Relaxed structures: Y3MnAu5

In Y3MnAu5, one Au atom in 20 (8-fold site) was replaced by Cu, Ga or Cd. All runs used one cell of 36 atoms, in which the atoms and the lattice relaxed.

Y3MnAu5 (R-3), spin-polarized, relaxed in PBEsol:
{"group": "R-3", "cell": {"a": 8.405, "c": 17.967}, "sites": [["Au", "3a", 0, 0, 0], ["Au", "3b", 0, 0, 0.5], ["Au", "6c", 0, 0, 0.2005], ["Au", "18f", 0.0042, 0.6176, 0.9377], ["Mn", "6c", 0, 0, 0.3467], ["Y", "18f", 0.0108, 0.722, 0.0995]]}

Y3MnAu5 (R-3), spin-polarized, relaxed in r2SCAN:
{"group": "R-3", "cell": {"a": 8.514, "c": 18.153}, "sites": [["Au", "3a", 0, 0, 0], ["Au", "3b", 0, 0, 0.5], ["Au", "6c", 0, 0, 0.1992], ["Au", "18f", 0.004, 0.618, 0.9367], ["Mn", "6c", 0, 0, 0.3462], ["Y", "18f", 0.0103, 0.7211, 0.0987]]}

Cu substituting for Au (8-fold site) in Y3MnAu5 (R-3), 1 in 20, spin-polarized, relaxed in PBEsol:
{"group": "R-3", "cell": {"a": 8.41, "c": 35.748}, "sites": [["Au", "3b", 0, 0, 0.5], ["Au", "6c", 0, 0, 0.1492], ["Au", "6c", 0, 0, 0.2501], ["Au", "6c", 0, 0, 0.3503], ["Au", "18f", 0.0001, 0.6142, 0.7179], ["Au", "18f", 0.0036, 0.3862, 0.7811], ["Cu", "3a", 0, 0, 0], ["Mn", "6c", 0, 0, 0.0753], ["Mn", "6c", 0, 0, 0.4233], ["Y", "18f", 0.0106, 0.2887, 0.2004], ["Y", "18f", 0.0106, 0.289, 0.7002]]}

Cu substituting for Au (8-fold site) in Y3MnAu5 (R-3), 1 in 20, spin-polarized, relaxed in r2SCAN:
{"group": "R-3", "cell": {"a": 8.522, "c": 36.111}, "sites": [["Au", "3b", 0, 0, 0.5], ["Au", "6c", 0, 0, 0.15], ["Au", "6c", 0, 0, 0.2497], ["Au", "6c", 0, 0, 0.3497], ["Au", "18f", 0.0016, 0.6146, 0.7172], ["Au", "18f", 0.0032, 0.3851, 0.7817], ["Cu", "3a", 0, 0, 0], ["Mn", "6c", 0, 0, 0.0757], ["Mn", "6c", 0, 0, 0.4231], ["Y", "18f", 0.0096, 0.2883, 0.7007], ["Y", "18f", 0.0099, 0.2897, 0.2008]]}

Ga substituting for Au (8-fold site) in Y3MnAu5 (R-3), 1 in 20, spin-polarized, relaxed in PBEsol:
{"group": "R-3", "cell": {"a": 8.417, "c": 35.831}, "sites": [["Au", "3a", 0, 0, 0], ["Au", "6c", 0, 0, 0.1497], ["Au", "6c", 0, 0, 0.2502], ["Au", "6c", 0, 0, 0.3502], ["Au", "18f", 0.0007, 0.6142, 0.7817], ["Au", "18f", 0.0047, 0.6178, 0.2812], ["Ga", "3b", 0, 0, 0.5], ["Mn", "6c", 0, 0, 0.0768], ["Mn", "6c", 0, 0, 0.4235], ["Y", "18f", 0.0091, 0.7224, 0.2005], ["Y", "18f", 0.0112, 0.7217, 0.7005]]}

Ga substituting for Au (8-fold site) in Y3MnAu5 (R-3), 1 in 20, spin-polarized, relaxed in r2SCAN:
{"group": "R-3", "cell": {"a": 8.523, "c": 36.232}, "sites": [["Au", "3a", 0, 0, 0], ["Au", "6c", 0, 0, 0.1503], ["Au", "6c", 0, 0, 0.2502], ["Au", "6c", 0, 0, 0.3494], ["Au", "18f", 0.0003, 0.6147, 0.7822], ["Au", "18f", 0.0043, 0.6182, 0.2818], ["Ga", "3b", 0, 0, 0.5], ["Mn", "6c", 0, 0, 0.0771], ["Mn", "6c", 0, 0, 0.4227], ["Y", "18f", 0.0088, 0.7214, 0.2009], ["Y", "18f", 0.0106, 0.7207, 0.7009]]}

Cd substituting for Au (8-fold site) in Y3MnAu5 (R-3), 1 in 20, spin-polarized, relaxed in PBEsol:
{"group": "R-3", "cell": {"a": 8.43, "c": 35.919}, "sites": [["Au", "3a", 0, 0, 0], ["Au", "6c", 0, 0, 0.1489], ["Au", "6c", 0, 0, 0.2539], ["Au", "6c", 0, 0, 0.3482], ["Au", "18f", 0.0035, 0.3937, 0.2178], ["Au", "18f", 0.0045, 0.6223, 0.2816], ["Cd", "3b", 0, 0, 0.5], ["Mn", "6c", 0, 0, 0.0764], ["Mn", "6c", 0, 0, 0.4208], ["Y", "18f", 0.0048, 0.7288, 0.2015], ["Y", "18f", 0.0095, 0.7139, 0.7004]]}

Cd substituting for Au (8-fold site) in Y3MnAu5 (R-3), 1 in 20, spin-polarized, relaxed in r2SCAN:
{"group": "R-3", "cell": {"a": 8.542, "c": 36.27}, "sites": [["Au", "3a", 0, 0, 0], ["Au", "6c", 0, 0, 0.1495], ["Au", "6c", 0, 0, 0.2541], ["Au", "6c", 0, 0, 0.3473], ["Au", "18f", 0.0035, 0.623, 0.2823], ["Au", "18f", 0.0045, 0.3941, 0.2171], ["Cd", "3b", 0, 0, 0.5], ["Mn", "6c", 0, 0, 0.0767], ["Mn", "6c", 0, 0, 0.4202], ["Y", "18f", 0.004, 0.7281, 0.2021], ["Y", "18f", 0.0084, 0.7119, 0.7009]]}
